Relaxed structures: B2NP

A uniaxial stress strained B2NP along [0001]. Positive strain is tensile. Indices refer to the conventional cell of the ordered crystal (P3m1). The atoms and the rest of the lattice relaxed, so that the only stress is the imposed one.

B2NP (P3m1), +1% uniaxial strain along [0001], relaxed in PBEsol:
{"group": "P3m1", "cell": {"a": 2.872, "c": 4.901}, "sites": [["B", "1a", 0, 0, 0.4595], ["B", "1b", "1/3", "2/3", 0.0324], ["N", "1a", 0, 0, 0.1328], ["P", "1b", "1/3", "2/3", 0.6253]]}

B2NP (P3m1), +2% uniaxial strain along [0001], relaxed in PBEsol:
{"group": "P3m1", "cell": {"a": 2.869, "c": 4.95}, "sites": [["B", "1a", 0, 0, 0.4589], ["B", "1b", "1/3", "2/3", 0.0327], ["N", "1a", 0, 0, 0.1333], ["P", "1b", "1/3", "2/3", 0.6251]]}

B2NP (P3m1), +3% uniaxial strain along [0001], relaxed in PBEsol:
{"group": "P3m1", "cell": {"a": 2.866, "c": 4.998}, "sites": [["B", "1a", 0, 0, 0.4583], ["B", "1b", "1/3", "2/3", 0.0331], ["N", "1a", 0, 0, 0.1337], ["P", "1b", "1/3", "2/3", 0.6249]]}

B2NP (P3m1), +3% uniaxial strain along [0001], other dimensions held, relaxed in PBEsol:
{"group": "P3m1", "cell": {"a": 2.876, "c": 4.998}, "sites": [["B", "1a", 0, 0, 0.4588], ["B", "1b", "1/3", "2/3", 0.033], ["N", "1a", 0, 0, 0.1337], ["P", "1b", "1/3", "2/3", 0.6245]]}
